CaMg4Ag2 (P42/mnm)

The starting structure is a calculated one from the Alexandria database (agm005954939).

The geometry is from r2SCAN (VASP, 450 eV cutoff) under symmetry constraints. Single-point runs followed with the hybrid HSE06 (VASP). Values from PBEsol (VASP) and the machine-learned potential PET-OMAD-S follow a separate relaxation.

Computing times, on virtual CPUs of a shared AMD EPYC server
Method | k-points | One run
r2SCAN (VASP) | 4×4×7 | not given
r2SCAN (GPAW) | 4×4×7 | 9 min on 8 CPUs
PBEsol (VASP) | 4×4×7 | not given
r2SCAN-L (VASP) | 4×4×7 | not given
HSE06 (VASP) | 4×4×8 | not given
PET-OMAD-S | n/a | under 1 s on 1 CPU
One run is the wall time to compute the 14-atom cell from scratch, at fixed geometry with those k-points, plus any analysis of its bands, orbitals and charges, which differs between methods. HSE06 (VASP) takes its exact exchange from every second k-point along each axis.

HSE06 tends to make a metal's bands too wide and its moments too large, so a GGA is often nearer to measurement. The density of states is a broadened average over interpolated bands, and can be 20% or more from the value at the Fermi level itself.

data_CaMg4Ag2
_symmetry_space_group_name_H-M 'P42/mnm'
_symmetry_Int_Tables_number 136
_cell_length_a 8.343
_cell_length_b 8.343
_cell_length_c 4.564
_cell_angle_alpha 90
_cell_angle_beta 90
_cell_angle_gamma 90
loop_
_atom_site_label
_atom_site_fract_x
_atom_site_fract_y
_atom_site_fract_z
Mg1 0.1566 0.5918 0
Ca1 0 0 0
Ag1 0.2774 0.2774 0

At 0 K, PBEsol finds no imaginary vibration at the zone centre.

Property | Method and value
Formation energy (eV/atom) | r2SCAN gives −0.191, PBEsol gives −0.195, PET-OMAD-S gives −0.186
Volume per atom (Å³) | r2SCAN gives 22.69, PBEsol gives 22.37, PET-OMAD-S gives 22.39
Bulk modulus (GPa) | PBEsol gives 46, PET-OMAD-S gives 44
Density of states within 0.4 eV of E_F (states/eV per atom) | r2SCAN gives 0.40, HSE06 gives 0.33, PBEsol gives 0.43
Shear modulus (GPa) | PBEsol gives 23, PET-OMAD-S gives 18
Debye temperature from elasticity (K) | PBEsol gives 292, PET-OMAD-S gives 263
Highest phonon at Γ (cm⁻¹) | PBEsol gives 302, PET-OMAD-S gives 300

It has no band gap in r2SCAN. It has none in HSE06 either.